Relaxed structures: CdZn9

Biaxial strain was applied to CdZn9 in the (001) plane. Positive strain is tensile. Indices refer to the conventional cell of the ordered crystal (Amm2). On the hexagonal axes of the simpler crystal in which Zn and Cd aren't told apart, (001) is of the type {10-10}. The atoms and the rest of the lattice relaxed, so that the only stress is the imposed one.

CdZn9 (Amm2), relaxed in PBEsol (VASP):
{"group": "Amm2", "cell": {"a": 4.438, "b": 2.767, "c": 24.029}, "sites": [["Cd", "2a", 0, 0, 0.7319], ["Zn", "2a", 0, 0, 0.127], ["Zn", "2a", 0, 0, 0.3402], ["Zn", "2a", 0, 0, 0.5315], ["Zn", "2a", 0, 0, 0.9358], ["Zn", "2b", 0.5, 0, 0.063], ["Zn", "2b", 0.5, 0, 0.2741], ["Zn", "2b", 0.5, 0, 0.4667], ["Zn", "2b", 0.5, 0, 0.6598], ["Zn", "2b", 0.5, 0, 0.8701]]}

CdZn9 (Amm2), -1.5% biaxial strain in the (001) plane, relaxed in r2SCAN (VASP):
{"group": "Amm2", "cell": {"a": 4.378, "b": 2.735, "c": 25.02}, "sites": [["Cd", "2a", 0, 0, 0.7323], ["Zn", "2a", 0, 0, 0.1277], ["Zn", "2a", 0, 0, 0.342], ["Zn", "2a", 0, 0, 0.5325], ["Zn", "2a", 0, 0, 0.9373], ["Zn", "2b", 0.5, 0, 0.0608], ["Zn", "2b", 0.5, 0, 0.2759], ["Zn", "2b", 0.5, 0, 0.4656], ["Zn", "2b", 0.5, 0, 0.6559], ["Zn", "2b", 0.5, 0, 0.87]]}

CdZn9 (Amm2), -1.5% biaxial strain in the (001) plane, relaxed in PBEsol (VASP):
{"group": "Amm2", "cell": {"a": 4.371, "b": 2.726, "c": 24.697}, "sites": [["Cd", "2a", 0, 0, 0.2679], ["Zn", "2a", 0, 0, 0.0631], ["Zn", "2a", 0, 0, 0.4677], ["Zn", "2a", 0, 0, 0.6585], ["Zn", "2a", 0, 0, 0.8725], ["Zn", "2b", 0.5, 0, 0.1301], ["Zn", "2b", 0.5, 0, 0.3425], ["Zn", "2b", 0.5, 0, 0.5342], ["Zn", "2b", 0.5, 0, 0.7249], ["Zn", "2b", 0.5, 0, 0.9387]]}

CdZn9 (Amm2), -0.75% biaxial strain in the (001) plane, relaxed in r2SCAN (VASP):
{"group": "Amm2", "cell": {"a": 4.411, "b": 2.756, "c": 24.542}, "sites": [["Cd", "2a", 0, 0, 0.2679], ["Zn", "2a", 0, 0, 0.0632], ["Zn", "2a", 0, 0, 0.4682], ["Zn", "2a", 0, 0, 0.6586], ["Zn", "2a", 0, 0, 0.8729], ["Zn", "2b", 0.5, 0, 0.1297], ["Zn", "2b", 0.5, 0, 0.3427], ["Zn", "2b", 0.5, 0, 0.534], ["Zn", "2b", 0.5, 0, 0.7243], ["Zn", "2b", 0.5, 0, 0.9385]]}

CdZn9 (Amm2), -0.75% biaxial strain in the (001) plane, relaxed in PBEsol (VASP):
{"group": "Amm2", "cell": {"a": 4.404, "b": 2.746, "c": 24.295}, "sites": [["Cd", "2a", 0, 0, 0.268], ["Zn", "2a", 0, 0, 0.0636], ["Zn", "2a", 0, 0, 0.4681], ["Zn", "2a", 0, 0, 0.6592], ["Zn", "2a", 0, 0, 0.8729], ["Zn", "2b", 0.5, 0, 0.1299], ["Zn", "2b", 0.5, 0, 0.3414], ["Zn", "2b", 0.5, 0, 0.5337], ["Zn", "2b", 0.5, 0, 0.7253], ["Zn", "2b", 0.5, 0, 0.9378]]}

CdZn9 (Amm2), +0.75% biaxial strain in the (001) plane, relaxed in r2SCAN (VASP):
{"group": "Amm2", "cell": {"a": 4.478, "b": 2.798, "c": 24.044}, "sites": [["Cd", "2a", 0, 0, 0.2681], ["Zn", "2a", 0, 0, 0.0643], ["Zn", "2a", 0, 0, 0.4687], ["Zn", "2a", 0, 0, 0.6597], ["Zn", "2a", 0, 0, 0.8733], ["Zn", "2b", 0.5, 0, 0.1298], ["Zn", "2b", 0.5, 0, 0.3403], ["Zn", "2b", 0.5, 0, 0.5333], ["Zn", "2b", 0.5, 0, 0.7255], ["Zn", "2b", 0.5, 0, 0.937]]}

CdZn9 (Amm2), +0.75% biaxial strain in the (001) plane, relaxed in PBEsol (VASP):
{"group": "Amm2", "cell": {"a": 4.471, "b": 2.788, "c": 23.829}, "sites": [["Cd", "2a", 0, 0, 0.7319], ["Zn", "2a", 0, 0, 0.1269], ["Zn", "2a", 0, 0, 0.3398], ["Zn", "2a", 0, 0, 0.5314], ["Zn", "2a", 0, 0, 0.9354], ["Zn", "2b", 0.5, 0, 0.0635], ["Zn", "2b", 0.5, 0, 0.2737], ["Zn", "2b", 0.5, 0, 0.4669], ["Zn", "2b", 0.5, 0, 0.6606], ["Zn", "2b", 0.5, 0, 0.8701]]}

CdZn9 (Amm2), +1.5% biaxial strain in the (001) plane, relaxed in r2SCAN (VASP):
{"group": "Amm2", "cell": {"a": 4.511, "b": 2.818, "c": 23.837}, "sites": [["Cd", "2a", 0, 0, 0.7318], ["Zn", "2a", 0, 0, 0.1264], ["Zn", "2a", 0, 0, 0.3398], ["Zn", "2a", 0, 0, 0.5311], ["Zn", "2a", 0, 0, 0.9353], ["Zn", "2b", 0.5, 0, 0.0637], ["Zn", "2b", 0.5, 0, 0.274], ["Zn", "2b", 0.5, 0, 0.4671], ["Zn", "2b", 0.5, 0, 0.6605], ["Zn", "2b", 0.5, 0, 0.8703]]}

CdZn9 (Amm2), +1.5% biaxial strain in the (001) plane, relaxed in PBEsol (VASP):
{"group": "Amm2", "cell": {"a": 4.504, "b": 2.809, "c": 23.62}, "sites": [["Cd", "2a", 0, 0, 0.7319], ["Zn", "2a", 0, 0, 0.1267], ["Zn", "2a", 0, 0, 0.3393], ["Zn", "2a", 0, 0, 0.5311], ["Zn", "2a", 0, 0, 0.9349], ["Zn", "2b", 0.5, 0, 0.0641], ["Zn", "2b", 0.5, 0, 0.2732], ["Zn", "2b", 0.5, 0, 0.4672], ["Zn", "2b", 0.5, 0, 0.6614], ["Zn", "2b", 0.5, 0, 0.8701]]}

CdZn9 (Amm2), +1.5% biaxial strain in the (001) plane, other dimensions held, relaxed in r2SCAN (VASP):
{"group": "Amm2", "cell": {"a": 4.511, "b": 2.818, "c": 24.246}, "sites": [["Cd", "2a", 0, 0, 0.7319], ["Zn", "2a", 0, 0, 0.1266], ["Zn", "2a", 0, 0, 0.3407], ["Zn", "2a", 0, 0, 0.5313], ["Zn", "2a", 0, 0, 0.9359], ["Zn", "2b", 0.5, 0, 0.0627], ["Zn", "2b", 0.5, 0, 0.2749], ["Zn", "2b", 0.5, 0, 0.4666], ["Zn", "2b", 0.5, 0, 0.6591], ["Zn", "2b", 0.5, 0, 0.8703]]}

CdZn9 (Amm2), +1.5% biaxial strain in the (001) plane, other dimensions held, relaxed in PBEsol (VASP):
{"group": "Amm2", "cell": {"a": 4.504, "b": 2.809, "c": 24.031}, "sites": [["Cd", "2a", 0, 0, 0.7318], ["Zn", "2a", 0, 0, 0.1267], ["Zn", "2a", 0, 0, 0.3399], ["Zn", "2a", 0, 0, 0.5313], ["Zn", "2a", 0, 0, 0.9354], ["Zn", "2b", 0.5, 0, 0.0634], ["Zn", "2b", 0.5, 0, 0.274], ["Zn", "2b", 0.5, 0, 0.467], ["Zn", "2b", 0.5, 0, 0.6603], ["Zn", "2b", 0.5, 0, 0.8702]]}
